Relaxed structures: Ti4Pt4Ge3Si

In Ti4Pt4Ge3Si, one Pt atom in 12 (site 4 of 4) was replaced by Cu or Ag. All runs used one cell of 36 atoms, in which the atoms and the lattice relaxed.

Ti4Pt4Ge3Si (started in R3m), relaxed in HISS:
{"group": "Cm", "cell": {"a": 7.212, "b": 4.163, "c": 13.812, "beta": 100.01}, "sites": [["Ge", "2a", 0.125, 0.5, 0.8751], ["Ge", "2a", 0.3747, 0.5, 0.6239], ["Ge", "2a", 0.3755, 0, 0.1264], ["Pt", "2a", 0.1863, 0, 0.559], ["Pt", "2a", 0.1877, 0.5, 0.0632], ["Pt", "2a", 0.4373, 0.5, 0.8119], ["Pt", "2a", 0.4385, 0, 0.3155], ["Si", "2a", 0.1249, 0, 0.3748], ["Ti", "2a", 0.0001, 0, 0.0002], ["Ti", "2a", 0.2496, 0, 0.7488], ["Ti", "2a", 0.2506, 0.5, 0.2518], ["Ti", "2a", 0.4998, 0, 0.4994]]}

Cu substituting for Pt (site 4 of 4) in Ti4Pt4Ge3Si (R3m), 1 in 12, spin-polarized, relaxed in r2SCAN:
36
Lattice="-6.2696 3.6198 0 0 7.2395 -0.0001 0 2.4133 -13.6618" pbc="T T T"
Ti -0.02 2.425 -13.634
Ti -2.09 6.01 -13.634
Ti -4.16 9.664 -13.634
Cu -2.09 3.62 -12.799
Pt -4.18 7.239 -12.795
Pt 0 7.239 -12.795
Ge -4.119 4.791 -11.962
Ge -0.061 4.791 -11.962
Ge -2.09 8.516 -11.962
Ti -2.09 3.62 -10.266
Ti -4.18 7.24 -10.234
Ti 0 7.24 -10.234
Pt -4.175 4.823 -9.357
Pt -0.005 4.823 -9.357
Pt -2.09 8.452 -9.357
Si -6.266 6.031 -8.55
Si -2.09 6.037 -8.55
Si -4.183 9.651 -8.55
Ti -4.18 4.827 -6.847
Ti 0.001 4.827 -6.847
Ti -2.09 8.445 -6.847
Pt 0.001 2.414 -6.03
Pt -2.09 6.032 -6.03
Pt -4.18 9.653 -6.03
Ge -2.09 3.618 -5.131
Ge -4.179 7.24 -5.13
Ge -0.001 7.24 -5.13
Ti -6.266 6.036 -3.427
Ti -2.09 6.028 -3.427
Ti -4.184 9.655 -3.427
Pt -2.09 3.609 -2.561
Pt -4.17 7.245 -2.561
Pt -0.009 7.245 -2.561
Ge -4.18 4.826 -1.703
Ge 0 4.826 -1.703
Ge -2.09 8.446 -1.629

Cu substituting for Pt (site 4 of 4) in Ti4Pt4Ge3Si (R3m), 1 in 12, spin-polarized, relaxed in PBEsol:
36
Lattice="-6.2399 3.6026 0 0 7.2053 0 0 2.4018 -13.598" pbc="T T T"
Ti -0.021 2.414 -13.57
Ti -2.08 5.981 -13.571
Ti -4.139 9.619 -13.57
Cu -2.08 3.603 -12.741
Pt -4.16 7.205 -12.733
Pt 0 7.205 -12.733
Ge -4.099 4.768 -11.905
Ge -0.061 4.768 -11.905
Ge -2.08 8.476 -11.905
Ti -2.08 3.603 -10.22
Ti -4.16 7.205 -10.187
Ti 0 7.205 -10.187
Pt -4.155 4.801 -9.315
Pt -0.005 4.801 -9.315
Pt -2.08 8.412 -9.315
Si -6.237 6.003 -8.511
Si -2.08 6.008 -8.511
Si -4.163 9.606 -8.511
Ti -4.161 4.804 -6.815
Ti -6.239 8.407 -6.815
Ti -2.08 8.405 -6.815
Pt 0.001 2.402 -6.002
Pt -2.08 6.003 -6.002
Pt -4.16 9.608 -6.002
Ge -2.08 3.601 -5.107
Ge -4.159 7.206 -5.106
Ge -0.001 7.206 -5.106
Ti -6.235 6.007 -3.41
Ti -2.08 5.999 -3.41
Ti -4.165 9.61 -3.41
Pt -2.08 3.59 -2.547
Pt -4.15 7.211 -2.548
Pt -0.01 7.211 -2.548
Ge -4.16 4.804 -1.694
Ge 0 4.804 -1.694
Ge -2.08 8.406 -1.619

Cu substituting for Pt (site 4 of 4) in Ti4Pt4Ge3Si (R3m), 1 in 12, spin-polarized, relaxed in HSE06:
36
Lattice="-6.2526 3.61 -0.0001 0 7.22 -0.0003 0 2.4072 -13.6205" pbc="T T T"
Ti -0.017 2.417 -13.592
Ti -2.084 5.997 -13.592
Ti -4.151 9.637 -13.593
Cu -2.084 3.611 -12.762
Pt -4.168 7.221 -12.76
Pt 0 7.221 -12.76
Ge -4.114 4.783 -11.923
Ge -0.055 4.783 -11.923
Ge -2.084 8.487 -11.923
Ti -2.084 3.61 -10.231
Ti -4.168 7.22 -10.201
Ti 0 7.22 -10.201
Pt -4.162 4.809 -9.329
Pt -0.006 4.809 -9.329
Pt -2.084 8.43 -9.328
Si -6.248 6.014 -8.523
Si -2.084 6.021 -8.524
Si -4.173 9.624 -8.523
Ti -4.169 4.813 -6.826
Ti 0 4.813 -6.826
Ti -2.084 8.423 -6.826
Pt -6.252 6.017 -6.009
Pt -2.084 6.016 -6.009
Pt -4.169 9.627 -6.009
Ge -2.084 3.609 -5.117
Ge -4.167 7.221 -5.116
Ge -0.001 7.221 -5.116
Ti -6.249 6.019 -3.416
Ti -2.084 6.013 -3.416
Ti -4.172 9.629 -3.416
Pt -2.084 3.601 -2.555
Pt -4.16 7.225 -2.554
Pt -0.008 7.225 -2.554
Ge -4.168 4.814 -1.701
Ge 0 4.814 -1.701
Ge -2.084 8.424 -1.633

Cu substituting for Pt (site 4 of 4) in Ti4Pt4Ge3Si (R3m), 1 in 12, spin-polarized, relaxed in HISS:
36
Lattice="-6.23 3.5975 0 0 7.1949 -0.0001 0 2.3985 -13.5727" pbc="T T T"
Ti -0.021 2.411 -13.545
Ti -2.077 5.969 -13.544
Ti -4.133 9.606 -13.545
Cu -2.077 3.596 -12.716
Pt -4.155 7.197 -12.718
Pt -6.228 10.794 -12.718
Ge -4.103 4.769 -11.88
Ge -0.05 4.769 -11.88
Ge -2.077 8.453 -11.88
Ti -2.077 3.596 -10.2
Ti -4.153 7.195 -10.165
Ti -0.001 7.195 -10.165
Pt -4.146 4.792 -9.298
Pt -0.007 4.792 -9.298
Pt -2.077 8.402 -9.296
Si -6.225 5.993 -8.492
Si -2.077 6.001 -8.493
Si -4.159 9.59 -8.492
Ti -4.153 4.796 -6.801
Ti 0 4.796 -6.801
Ti -2.077 8.394 -6.8
Pt -6.229 5.996 -5.986
Pt -2.077 5.995 -5.986
Pt -4.154 9.593 -5.986
Ge -2.077 3.596 -5.099
Ge -4.152 7.195 -5.098
Ge -0.001 7.195 -5.098
Ti -6.227 5.998 -3.403
Ti -2.077 5.992 -3.403
Ti -4.157 9.596 -3.403
Pt -2.077 3.59 -2.547
Pt -4.147 7.199 -2.544
Pt -0.007 7.199 -2.544
Ge -4.153 4.797 -1.696
Ge 0 4.797 -1.696
Ge -2.077 8.395 -1.632

Ag substituting for Pt (site 4 of 4) in Ti4Pt4Ge3Si (R3m), 1 in 12, spin-polarized, relaxed in r2SCAN:
36
Lattice="-6.294 3.6338 -0.0001 0 7.2677 -0.0001 0 2.4228 -13.726" pbc="T T T"
Ag -2.098 3.634 -12.862
Pt -4.196 7.268 -12.86
Pt 0 7.268 -12.86
Ge -4.201 4.848 -11.97
Ge -6.289 8.482 -11.97
Ge -2.098 8.474 -11.97
Ti -4.196 7.268 -10.269
Ti 0 7.268 -10.269
Ti -2.098 3.634 -10.233
Pt -4.197 4.846 -9.375
Pt -6.293 8.48 -9.375
Pt -2.098 8.478 -9.375
Si -6.29 6.054 -8.574
Si -2.098 6.061 -8.574
Si -4.2 9.688 -8.574
Ti -4.196 4.845 -6.867
Ti 0 4.845 -6.867
Ti -2.098 8.479 -6.867
Pt 0 2.423 -6.058
Pt -2.098 6.057 -6.058
Pt -4.196 9.69 -6.058
Ge -2.098 3.634 -5.167
Ge -4.196 7.268 -5.166
Ge 0 7.268 -5.166
Ti 0 2.423 -3.457
Ti -2.098 6.056 -3.457
Ti -4.196 9.69 -3.457
Pt -2.098 3.637 -2.597
Pt -4.198 7.266 -2.597
Pt -6.292 10.9 -2.597
Ge -4.196 4.845 -1.73
Ge 0 4.845 -1.73
Ge -2.098 8.479 -1.736
Ti -2.098 3.675 -0.012
Ti -4.232 7.247 -0.011
Ti -6.258 10.881 -0.012

Ag substituting for Pt (site 4 of 4) in Ti4Pt4Ge3Si (R3m), 1 in 12, spin-polarized, relaxed in PBEsol:
36
Lattice="-6.2635 3.6163 -0.0001 0 7.2325 -0.0002 0 2.4112 -13.6616" pbc="T T T"
Ag -2.088 3.617 -12.801
Pt -4.176 7.233 -12.799
Pt 0 7.233 -12.799
Ge -4.18 4.825 -11.913
Ge -6.259 8.441 -11.913
Ge -2.088 8.433 -11.913
Ti -2.088 3.617 -10.185
Ti -4.176 7.233 -10.221
Ti 0 7.233 -10.221
Pt -4.177 4.823 -9.334
Pt -6.262 8.439 -9.334
Pt -2.088 8.437 -9.334
Si -6.261 6.026 -8.535
Si -2.088 6.031 -8.535
Si -4.179 9.642 -8.536
Ti -4.176 4.822 -6.835
Ti 0 4.822 -6.835
Ti -2.088 8.438 -6.835
Pt -6.263 6.028 -6.029
Pt -2.088 6.027 -6.029
Pt -4.176 9.644 -6.029
Ge -2.088 3.616 -5.142
Ge -4.175 7.233 -5.142
Ge -0.001 7.233 -5.142
Ti 0 2.411 -3.441
Ti -2.088 6.026 -3.441
Ti -4.176 9.644 -3.441
Pt -2.088 3.619 -2.582
Pt -4.178 7.231 -2.582
Pt -6.261 10.848 -2.582
Ge -4.176 4.822 -1.719
Ge 0 4.822 -1.719
Ge -2.088 8.438 -1.725
Ti -2.088 3.657 -0.015
Ti -4.211 7.212 -0.015
Ti -6.228 10.828 -0.015
